Eu2Mn6Co8Ga3 (R-3m)

The starting structure is that of Pr2Co14Al3 (R-3m), with Pr replaced by Eu, Al replaced by Ga, and the Co on one of its sites replaced by Mn.

Method
VASP relaxed the atoms and the lattice in PBE+U, with PBE PAW potentials (Mn_pv, Co, Ga_d, Eu), a 520 eV cutoff, Gaussian smearing of 0.1 eV, U = 6 eV on Eu f and 4×4×4 k-points along the computed cell's own vectors. The spins are collinear and spin–orbit coupling is left out, so no moment has an orbital part. An atom's moment is the part within a sphere round it, so the atoms' moments needn't add up to the cell's. In a test, such moments on V to Ni lay typically 0.2 to 0.4 μB from measured ordered moments. In a test, a search of spin orders like the one below ended with antiparallel spins for three in four known antiferromagnets, and with parallel ones for seven in eight ferromagnets.

Computing times, on virtual CPUs of a shared Intel Xeon server
Method | k-points | Work | Runs | Total CPU time
PBE+U (VASP) | 4×4×4 | 1 cell of 19 atoms, relaxed | 4 | 19 h
A total includes any relaxation, mostly from another method's geometry, and further runs for band edges, spin states, other properties or references, whose cells and meshes can differ.

The PBE+U formation energy is against the pure elements, each relaxed by the same method, and has no fitted corrections. In a test on known compounds, such values lay typically 0.05 eV per atom from measured enthalpies, and over 0.18 in one case of ten.

Structure
The crystal is trigonal, R-3m (No. 166, hexagonal axes), with a = 8.644 Å, c = 12.739 Å. These and the sites are of the conventional cell, and the computed one has 19 atoms.

Element | Site | Position | Spin moment in PBE+U (μB)
Mn | 18f | 0, 0.3089, 0 | 3.14
Co | 18h | 0.5002, 0.0005, 0.1641 | 1.29
Co | 6c | 0, 0, 0.0876 | 1.74
Ga | 9d | 0, 1/2, 1/2 | −0.12
Eu | 6c | 0, 0, 0.3448 | −6.69

Results
Property | Method and value
Net spin moment of the 19-atom cell | PBE+U gives 15.50 μB
Formation energy | PBE+U gives 0.057 eV/atom
Volume | PBE+U gives 14.46 Å³ per atom

In PBE+U the state given has antiparallel spins that don't cancel, and no gap or one of under 0.1 eV. Its spins started with sizes of 4 μB on Mn, 2.5 μB on Co and 7 μB on Eu. The crystal was first relaxed from a start with the spin of Eu opposed to those of the 3d metals, and one other pattern of signs was then tried at that geometry. The first state is the one given. The other had parallel spins, with a net moment of 43.21 μB for this cell, and lay 37 meV per atom of Co, Eu or Mn above it. An order that wasn't tried may lie lower. The relaxation kept the symmetry of the atoms and their starting spins. Any distortions of under 0.02 Å were then averaged out.

As the formation energy is positive, the crystal is unstable against its elements in this method.